Crystal record: Co2BO3F (Pnma)

The starting structure is that of Mg2BO3F (Pnma), with Mg replaced by Co.

VASP relaxed the atoms and the lattice in PBE+U, with PBE PAW potentials (B, O, F, Co), a 520 eV cutoff, Gaussian smearing of 0.05 eV, U = 3.32 eV on Co d and 3×7×3 k-points along the computed cell's own vectors. r2SCAN was run once at that geometry, with no U, from the same starting spins. The spins are collinear and spin–orbit coupling is left out, so no moment has an orbital part. An atom's moment is the part within a sphere round it, so the atoms' moments needn't add up to the cell's. In a test, such moments on V to Ni lay typically 0.2 to 0.4 μB from measured ordered moments. In a test, a search of spin orders like the one below ended with antiparallel spins for three in four known antiferromagnets, and with parallel ones for seven in eight ferromagnets.

Computing times, on virtual CPUs of a shared server
Method | k-points | Work | Runs | Total CPU time
PBE+U (VASP) | 3×7×3 | 1 cell of 28 atoms, relaxed | 7 | 7.8 h
r2SCAN (VASP) | 3×7×3 | 1 cell of 28 atoms, fixed geometry | 1 | 1.8 h
A total includes any relaxation, mostly from another method's geometry, and further runs for band edges, spin states, other properties or references, whose cells and meshes can differ.

The PBE+U formation energy is against the pure elements, each relaxed by the same method but with no U on Co. It includes the fitted corrections of Wang et al. (2021) that the Materials Project uses: −0.687 eV for each O, −0.462 eV for each F and −1.638 eV for each Co. In a test on known compounds, such values lay typically 0.05 eV per atom from measured enthalpies, and over 0.18 in one case of ten. It doesn't show whether the crystal is stable against other compounds.

Property | Method and value
Net spin moment of the 28-atom cell | PBE+U gives 0.00 μB, r2SCAN gives 0.02 μB
Formation energy | PBE+U gives −2.093 eV/atom
Volume | PBE+U gives 10.29 Å³ per atom

In PBE+U the state given has antiparallel spins that cancel, and a gap at the computed k-points. Its spins started with sizes of 4 μB on Co. The crystal was first relaxed from a start with parallel spins, and two other patterns of signs were then tried at that geometry. The lower lay 5 meV per atom of Co below the first state, so it was relaxed in its turn and is the one given. The first had parallel spins, with a net moment of 24.00 μB for this cell. So small a difference leaves the true order open. The relaxation kept the symmetry of the atoms and their starting spins. Any distortions of under 0.02 Å were then averaged out.

The crystal is orthorhombic, Pnma (No. 62), with a = 9.519 Å, b = 3.183 Å, c = 9.513 Å. These and the sites are of the conventional cell, and the computed one has 28 atoms.

Element | Site | Position | Spin moment in PBE+U (μB) | Spin moment in r2SCAN (μB)
B | 4c | 0.1720, 1/4, 0.6319 | 0.01 | 0.01
O | 4c | 0.2442, 3/4, 0.2524 | 0.01 | 0.01
O | 4c | 0.0286, 1/4, 0.6425 | 0.05 | 0.07
O | 4c | 0.2352, 1/4, 0.4983 | −0.02 | −0.03
F | 4c | 0.0058, 1/4, 0.1105 | −0.05 | −0.05
Co | 4c | 0.0996, 1/4, 0.3217 | 2.75 | 2.72
Co | 4c | 0.1376, 1/4, 0.9326 | −2.76 | −2.73